Relaxed structures: La2Pt4InSi3

One point defect at a time was put into La2Pt4InSi3: Si vacancy (4-fold site); Pt vacancy (site 2 of 3); In-on-Pt antisite (site 2 of 3). The perfect cell has 30 atoms. Its lattice was held, and the atoms relaxed.

A neutral Si vacancy (4-fold site) in La2Pt4InSi3 (P-4m2), 30-atom cell, relaxed in r2SCAN:
{"group": "C222", "cell": {"a": 6.136, "b": 18.407, "c": 10.262}, "sites": [["In", "2c", 0, 0.5, 0.5], ["In", "4h", 0, 0.1536, 0.5], ["La", "4k", 0.25, 0.25, 0.7484], ["La", "8l", 0.2432, 0.0814, 0.2407], ["Pt", "2a", 0, 0, 0], ["Pt", "2b", 0, 0.5, 0], ["Pt", "4g", 0, 0.1791, 0], ["Pt", "4g", 0, 0.3397, 0], ["Pt", "4k", 0.25, 0.25, 0.3664], ["Pt", "8l", 0.2149, 0.4096, 0.6601], ["Si", "4h", 0, 0.3302, 0.5], ["Si", "4k", 0.25, 0.25, 0.1305], ["Si", "8l", 0.2355, 0.0859, 0.887]]}

A neutral Si vacancy (4-fold site) in La2Pt4InSi3 (P-4m2), 30-atom cell, relaxed in PBEsol:
{"group": "C222", "cell": {"a": 6.082, "b": 18.246, "c": 10.22}, "sites": [["In", "2c", 0, 0.5, 0.5], ["In", "4h", 0, 0.1525, 0.5], ["La", "4k", 0.25, 0.25, 0.7466], ["La", "8l", 0.2436, 0.0814, 0.24], ["Pt", "2a", 0, 0, 0], ["Pt", "2b", 0, 0.5, 0], ["Pt", "4g", 0, 0.1791, 0], ["Pt", "4g", 0, 0.3383, 0], ["Pt", "4k", 0.25, 0.25, 0.3679], ["Pt", "8l", 0.2151, 0.4102, 0.6607], ["Si", "4h", 0, 0.3309, 0.5], ["Si", "4k", 0.25, 0.25, 0.1328], ["Si", "8l", 0.2352, 0.0863, 0.8871]]}

A neutral Pt vacancy (site 2 of 3) in La2Pt4InSi3 (P-4m2), 30-atom cell, relaxed in r2SCAN:
{"group": "C222", "cell": {"a": 6.136, "b": 18.407, "c": 10.262}, "sites": [["In", "2c", 0, 0.5, 0.5], ["In", "4h", 0, 0.1581, 0.5], ["La", "4k", 0.25, 0.25, 0.7453], ["La", "8l", 0.2448, 0.4179, 0.2335], ["Pt", "2a", 0, 0, 0], ["Pt", "4g", 0, 0.1802, 0], ["Pt", "4g", 0, 0.3371, 0], ["Pt", "4k", 0.25, 0.25, 0.3685], ["Pt", "8l", 0.247, 0.4191, 0.658], ["Si", "2d", 0, 0, 0.5], ["Si", "4h", 0, 0.3354, 0.5], ["Si", "4k", 0.25, 0.25, 0.1327], ["Si", "8l", 0.2336, 0.0892, 0.89]]}

A neutral Pt vacancy (site 2 of 3) in La2Pt4InSi3 (P-4m2), 30-atom cell, relaxed in PBEsol:
{"group": "C222", "cell": {"a": 6.082, "b": 18.246, "c": 10.22}, "sites": [["In", "2c", 0, 0.5, 0.5], ["In", "4h", 0, 0.1583, 0.5], ["La", "4k", 0.25, 0.25, 0.7453], ["La", "8l", 0.2464, 0.4175, 0.2347], ["Pt", "2a", 0, 0, 0], ["Pt", "4g", 0, 0.1788, 0], ["Pt", "4g", 0, 0.3354, 0], ["Pt", "4k", 0.25, 0.25, 0.368], ["Pt", "8l", 0.2463, 0.4192, 0.658], ["Si", "2d", 0, 0, 0.5], ["Si", "4h", 0, 0.3355, 0.5], ["Si", "4k", 0.25, 0.25, 0.1334], ["Si", "8l", 0.2369, 0.0884, 0.8896]]}

A neutral In-on-Pt antisite (site 2 of 3) in La2Pt4InSi3 (P-4m2), 30-atom cell, relaxed in r2SCAN:
{"group": "C222", "cell": {"a": 6.136, "b": 18.407, "c": 10.262}, "sites": [["In", "2b", 0, 0.5, 0], ["In", "2c", 0, 0.5, 0.5], ["In", "4h", 0, 0.1712, 0.5], ["La", "4k", 0.25, 0.25, 0.7579], ["La", "8l", 0.2477, 0.4166, 0.2494], ["Pt", "2a", 0, 0, 0], ["Pt", "4g", 0, 0.1687, 0], ["Pt", "4g", 0, 0.3364, 0], ["Pt", "4k", 0.25, 0.25, 0.3491], ["Pt", "8l", 0.2462, 0.0848, 0.6375], ["Si", "2d", 0, 0, 0.5], ["Si", "4h", 0, 0.333, 0.5], ["Si", "4k", 0.25, 0.25, 0.1177], ["Si", "8l", 0.2306, 0.0876, 0.8682]]}

A neutral In-on-Pt antisite (site 2 of 3) in La2Pt4InSi3 (P-4m2), 30-atom cell, relaxed in PBEsol:
{"group": "C222", "cell": {"a": 6.082, "b": 18.246, "c": 10.22}, "sites": [["In", "2b", 0, 0.5, 0], ["In", "2c", 0, 0.5, 0.5], ["In", "4h", 0, 0.1704, 0.5], ["La", "4k", 0.25, 0.25, 0.7569], ["La", "8l", 0.2472, 0.4167, 0.2491], ["Pt", "2a", 0, 0, 0], ["Pt", "4g", 0, 0.1686, 0], ["Pt", "4g", 0, 0.3354, 0], ["Pt", "4k", 0.25, 0.25, 0.3504], ["Pt", "8l", 0.2464, 0.0845, 0.6383], ["Si", "2d", 0, 0, 0.5], ["Si", "4h", 0, 0.333, 0.5], ["Si", "4k", 0.25, 0.25, 0.1197], ["Si", "8l", 0.2312, 0.0879, 0.8681]]}
